Magnetic moments of Sr4TiV3O12 (C2/m)

The starting structure is that of Ba4Zr3TiO12 (P4/mmm), with Zr replaced by V, and Ba replaced by Sr.

Method
VASP relaxed the atoms and the lattice in PBE+U, with PBE PAW potentials (O, Ti_pv, V_pv, Sr_sv), a 520 eV cutoff, Gaussian smearing of 0.05 eV, U = 3.25 eV on V d and 6×6×2 k-points along the computed cell's own vectors. r2SCAN was run once at that geometry, with no U, from the same starting spins. The spins are collinear and spin–orbit coupling is left out, so no moment has an orbital part. An atom's moment is the part within a sphere round it, so the atoms' moments needn't add up to the cell's. In a test, such moments on V to Ni lay typically 0.2 to 0.4 μB from measured ordered moments. In a test, a search of spin orders like the one below ended with antiparallel spins for three in four known antiferromagnets, and with parallel ones for seven in eight ferromagnets.

Computing times, on virtual CPUs of a shared Intel Xeon server
Method | k-points | Work | Runs | Total CPU time
PBE+U (VASP) | 6×6×2 | 1 cell of 20 atoms, relaxed | 21 | 16 h
r2SCAN (VASP) | 6×6×2 | 1 cell of 20 atoms, fixed geometry | 1 | 96 min
A total includes any relaxation, mostly from another method's geometry, and further runs for band edges, spin states, other properties or references, whose cells and meshes can differ.

The relaxed crystal lies within 0.1 Å of the higher symmetry P4/mmm. In a test of crystals so near a higher symmetry, about one in twenty had stopped over 1 meV per atom short of its minimum. In a metal, r2SCAN tends to overstate moments. The PBE+U formation energy is against the pure elements, each relaxed by the same method but with no U on V. It includes the fitted corrections of Wang et al. (2021) that the Materials Project uses: −0.687 eV for each O and −1.700 eV for each V. In a test on known compounds, such values lay typically 0.05 eV per atom from measured enthalpies, and over 0.18 in one case of ten. It doesn't show whether the crystal is stable against other compounds.

Results
Net spin moment of the 20-atom cell: PBE+U gives 3.00 μB, r2SCAN gives 3.00 μB
Formation energy: PBE+U gives −3.072 eV/atom
Volume: PBE+U gives 12.06 Å³ per atom

In PBE+U the state given has parallel spins, and no gap or one of under 0.1 eV. Its spins started with sizes of 0.6 μB on Ti and 3 μB on V. The crystal was first relaxed from a start with parallel spins, and two other patterns of signs were then tried at that geometry. The first state was taken further. The nearest other had antiparallel spins that don't cancel, with a net moment of 0.85 μB for this cell, and lay 4 meV per atom of V above it. So small a difference leaves the true order open. While the symmetry was kept, the lowest of these states had partly filled d levels and no gap. So it was relaxed again with no symmetry, which lets the d orbitals fill otherwise. That lowered it by 13 meV per atom, and gave the structure and values here. The orders weren't compared again. Any distortions of under 0.02 Å were then averaged out. The crystal started in the space group P4/mmm and ended in C2/m. That change may belong to this one state at 0 K, and need not be seen in a sample.

Structure
The crystal is monoclinic, C2/m (No. 12), with a = 5.557 Å, b = 5.519 Å, c = 15.727 Å, β = 90.2°. These and the sites are of the conventional cell, and the computed one has 20 atoms.

Element | Site | Position | Spin moment in PBE+U (μB) | Spin moment in r2SCAN (μB)
O | 4e | 1/4, 1/4, 0 | 0.00 | 0.00
O | 8j | 0.2526, 0.2502, 0.2512 | −0.03 | −0.06
O | 4f | 1/4, 1/4, 1/2 | −0.01 | −0.02
O | 4i | 0.0014, 0, 0.1257 | 0.00 | 0.00
O | 4i | 0.0050, 0, 0.3771 | −0.02 | −0.04
Ti | 2a | 0, 0, 0 | 0.02 | 0.04
V | 4i | 0.0026, 0, 0.2509 | 1.02 | 1.08
V | 2c | 0, 0, 1/2 | 0.96 | 0.94
Sr | 4i | 0.5014, 0, 0.1250 | 0.00 | 0.00
Sr | 4i | 0.5031, 0, 0.3777 | 0.00 | 0.00